Tetragonal TiNbPb2As2 from first principles

This crystal was built from TiNbSi2As2 (P4mm) by replacing Si by Pb.

How was it computed?
Our DFT code relaxed the cell in r2SCAN, with our DFT code's soft PAW datasets, plane waves to 500 eV, Gaussian smearing of 0.1 eV. A copy was also relaxed with the hybrid HSE06 (our DFT code) and PBEsol (our DFT code).

Computing times, on virtual CPUs of a shared AMD EPYC server
Method | k-points | One run
r2SCAN (our DFT code) | 11×11×5 | 64 s on 1 CPU
r2SCAN (VASP) | 11×11×5 | not given
PBEsol (our DFT code) | 11×11×5 | 46 s on 1 CPU
revTPSS (VASP) | 11×11×5 | not given
TM (VASP) | 11×11×5 | not given
HSEsol (our DFT code) | 9×9×4 | 64 s on 6 CPUs
HSE06 (our DFT code) | 9×9×4 | 65 s on 6 CPUs
RPA@r2SCAN (VASP) | n/a | not given
One run is the wall time to compute the 6-atom cell from scratch, at fixed geometry with those k-points, plus any analysis of its bands, orbitals and charges, which differs between methods. The RPA's time for a cell covers about twenty starts of its program, on the primitive cell and several k-meshes, which count as one run.

A machine-learned potential finds that this structure, once disturbed, distorts and gains at least 484 meV per atom. HSE06 tends to make a metal's bands too wide and its moments too large, so a GGA is often nearer to measurement. The density of states is a broadened average over interpolated bands, and can be 20% or more from the value at the Fermi level itself.

What does the calculation predict?
Property | Method and value
Formation energy (eV/atom) | r2SCAN gives 0.044, HSE06 gives 0.067, PBEsol gives 0.084
Volume per atom (Å³) | r2SCAN gives 21.45, HSE06 gives 21.00, PBEsol gives 20.85
Density of states at E_F (states/eV per atom) | r2SCAN gives 0.39, HSE06 gives 0.27, PBEsol gives 0.44
Highest phonon at Γ (cm⁻¹) | HSE06 gives 278, PBEsol gives 262

It has no band gap in r2SCAN, and the states at the Fermi level are mainly Ti d and Nb d. It has none in HSEsol or HSE06 either.

What is known of its stability?
At 0 K, r2SCAN finds a vibration that is very soft or unstable. In r2SCAN it is unstable against its elements. The RPA's numerical error is about 5 meV per atom in a crystal with a clear gap and 15 in one without, or at times three times that, so it doesn't resolve smaller differences. In RPA@r2SCAN (VASP), at the r2SCAN geometry, this crystal's formation energy from the elements is 0.039 eV/atom.

Where are the atoms?
The crystal is tetragonal (P4mm). Its primitive cell in fractional coordinates:
a, b, c = 3.957, 3.957, 8.22 Å; α, β, γ = 90°, 90°, 90°
Pb 0.5 0 0.7412
Pb 0 0.5 0.7412
Ti 0 0 0.0355
As 0 0 0.3519
As 0.5 0.5 0.1269
Nb 0.5 0.5 0.4524